Relaxed structures: ZnS

In ZnS, every Zn atom was replaced by Mg or Cd. Each began in the structure of ZnS, and the atoms and the lattice relaxed within its symmetry.

MgS (P3m1), relaxed in HSE06 (VASP):
{"group": "P3m1", "cell": {"a": 4.003, "c": 32.591}, "sites": [["Mg", "1a", 0, 0, 0.2998], ["Mg", "1a", 0, 0, 0.6001], ["Mg", "1a", 0, 0, 0], ["Mg", "1b", "1/3", "2/3", 0.0995], ["Mg", "1b", "1/3", "2/3", 0.3999], ["Mg", "1b", "1/3", "2/3", 0.7002], ["Mg", "1b", "1/3", "2/3", 0.8998], ["Mg", "1c", "2/3", "1/3", 0.1996], ["Mg", "1c", "2/3", "1/3", 0.5], ["Mg", "1c", "2/3", "1/3", 0.8003], ["S", "1a", 0, 0, 0.075], ["S", "1a", 0, 0, 0.375], ["S", "1a", 0, 0, 0.6753], ["S", "1b", "1/3", "2/3", 0.1747], ["S", "1b", "1/3", "2/3", 0.4751], ["S", "1b", "1/3", "2/3", 0.7754], ["S", "1b", "1/3", "2/3", 0.975], ["S", "1c", "2/3", "1/3", 0.2749], ["S", "1c", "2/3", "1/3", 0.5752], ["S", "1c", "2/3", "1/3", 0.8753]]}

CdS (P3m1), relaxed in HSE06 (VASP):
{"group": "P3m1", "cell": {"a": 4.165, "c": 34.004}, "sites": [["Cd", "1a", 0, 0, 0], ["Cd", "1a", 0, 0, 0.2999], ["Cd", "1a", 0, 0, 0.6], ["Cd", "1b", "1/3", "2/3", 0.0999], ["Cd", "1b", "1/3", "2/3", 0.4], ["Cd", "1b", "1/3", "2/3", 0.7], ["Cd", "1b", "1/3", "2/3", 0.8999], ["Cd", "1c", "2/3", "1/3", 0.1999], ["Cd", "1c", "2/3", "1/3", 0.5], ["Cd", "1c", "2/3", "1/3", 0.8001], ["S", "1a", 0, 0, 0.0751], ["S", "1a", 0, 0, 0.375], ["S", "1a", 0, 0, 0.6751], ["S", "1b", "1/3", "2/3", 0.175], ["S", "1b", "1/3", "2/3", 0.475], ["S", "1b", "1/3", "2/3", 0.7751], ["S", "1b", "1/3", "2/3", 0.975], ["S", "1c", "2/3", "1/3", 0.275], ["S", "1c", "2/3", "1/3", 0.575], ["S", "1c", "2/3", "1/3", 0.8751]]}
